Relaxed structures: CoAgCu3

One point defect at a time was put into CoAgCu3: Co vacancy; Cu vacancy (next to 3 Ag and 9 Cu). The perfect cell has 35 atoms. Its lattice was held, and the atoms relaxed.

CoAgCu3 (R3m), spin-polarized, relaxed in PBEsol:
{"group": "R3m", "cell": {"a": 2.601, "c": 31.623}, "sites": [["Ag", "3a", 0, 0, 0.0002], ["Co", "3a", 0, 0, 0.8016], ["Cu", "3a", 0, 0, 0.1979], ["Cu", "3a", 0, 0, 0.4056], ["Cu", "3a", 0, 0, 0.5947]]}

A neutral Co vacancy in CoAgCu3 (R3m), 35-atom cell, spin-polarized, relaxed in PBEsol:
{"group": "R3", "cell": {"a": 6.882, "c": 31.623}, "sites": [["Ag", "3a", 0, 0, 0.9989], ["Ag", "9b", 0.0475, 0.2379, 0.6685], ["Ag", "9b", 0.1421, 0.7138, 0.9993], ["Co", "9b", 0.0322, 0.221, 0.4681], ["Co", "9b", 0.1461, 0.7013, 0.8018], ["Cu", "3a", 0, 0, 0.1993], ["Cu", "3a", 0, 0, 0.4039], ["Cu", "3a", 0, 0, 0.5956], ["Cu", "9b", 0.0437, 0.2374, 0.0719], ["Cu", "9b", 0.0468, 0.2408, 0.2612], ["Cu", "9b", 0.0475, 0.2362, 0.8622], ["Cu", "9b", 0.1387, 0.709, 0.1981], ["Cu", "9b", 0.1444, 0.7148, 0.5939], ["Cu", "9b", 0.1454, 0.7143, 0.4085]]}

A neutral Co vacancy in CoAgCu3 (R3m), 35-atom cell, spin-polarized, relaxed in r2SCAN:
{"group": "R3", "cell": {"a": 6.912, "c": 32.17}, "sites": [["Ag", "3a", 0, 0, 0.9974], ["Ag", "9b", 0.0479, 0.2384, 0.6686], ["Ag", "9b", 0.1423, 0.7137, 0.999], ["Co", "9b", 0.0427, 0.2332, 0.4686], ["Co", "9b", 0.1442, 0.7117, 0.8016], ["Cu", "3a", 0, 0, 0.1987], ["Cu", "3a", 0, 0, 0.4048], ["Cu", "3a", 0, 0, 0.5958], ["Cu", "9b", 0.0461, 0.2394, 0.2611], ["Cu", "9b", 0.0477, 0.2351, 0.8636], ["Cu", "9b", 0.0495, 0.238, 0.0716], ["Cu", "9b", 0.1433, 0.716, 0.5936], ["Cu", "9b", 0.144, 0.7149, 0.1987], ["Cu", "9b", 0.1461, 0.7142, 0.4074]]}

A neutral Cu vacancy (next to 3 Ag and 9 Cu) in CoAgCu3 (R3m), 35-atom cell, spin-polarized, relaxed in PBEsol:
{"group": "R3", "cell": {"a": 6.882, "c": 31.623}, "sites": [["Ag", "3a", 0, 0, 0.1441], ["Ag", "9b", 0.0475, 0.2372, 0.8073], ["Ag", "9b", 0.1429, 0.7146, 0.1435], ["Co", "3a", 0, 0, 0.9443], ["Co", "9b", 0.0485, 0.2379, 0.6117], ["Co", "9b", 0.1402, 0.714, 0.9445], ["Cu", "3a", 0, 0, 0.3406], ["Cu", "3a", 0, 0, 0.5489], ["Cu", "9b", 0.0457, 0.236, 0.4042], ["Cu", "9b", 0.0462, 0.2384, 0.2154], ["Cu", "9b", 0.0468, 0.2382, 0.0077], ["Cu", "9b", 0.1416, 0.711, 0.7376], ["Cu", "9b", 0.1441, 0.7149, 0.5478], ["Cu", "9b", 0.145, 0.7141, 0.3418]]}

A neutral Cu vacancy (next to 3 Ag and 9 Cu) in CoAgCu3 (R3m), 35-atom cell, spin-polarized, relaxed in r2SCAN:
{"group": "R3", "cell": {"a": 6.912, "c": 32.17}, "sites": [["Ag", "3a", 0, 0, 0.2873], ["Ag", "9b", 0.0475, 0.2372, 0.9493], ["Ag", "9b", 0.1428, 0.7145, 0.2863], ["Co", "3a", 0, 0, 0.0871], ["Co", "9b", 0.0488, 0.2388, 0.7547], ["Co", "9b", 0.1409, 0.7136, 0.0875], ["Cu", "3a", 0, 0, 0.4841], ["Cu", "3a", 0, 0, 0.6916], ["Cu", "9b", 0.045, 0.235, 0.547], ["Cu", "9b", 0.0461, 0.239, 0.3579], ["Cu", "9b", 0.0467, 0.238, 0.1513], ["Cu", "9b", 0.1417, 0.7096, 0.8805], ["Cu", "9b", 0.1439, 0.7144, 0.6902], ["Cu", "9b", 0.1447, 0.7141, 0.4853]]}
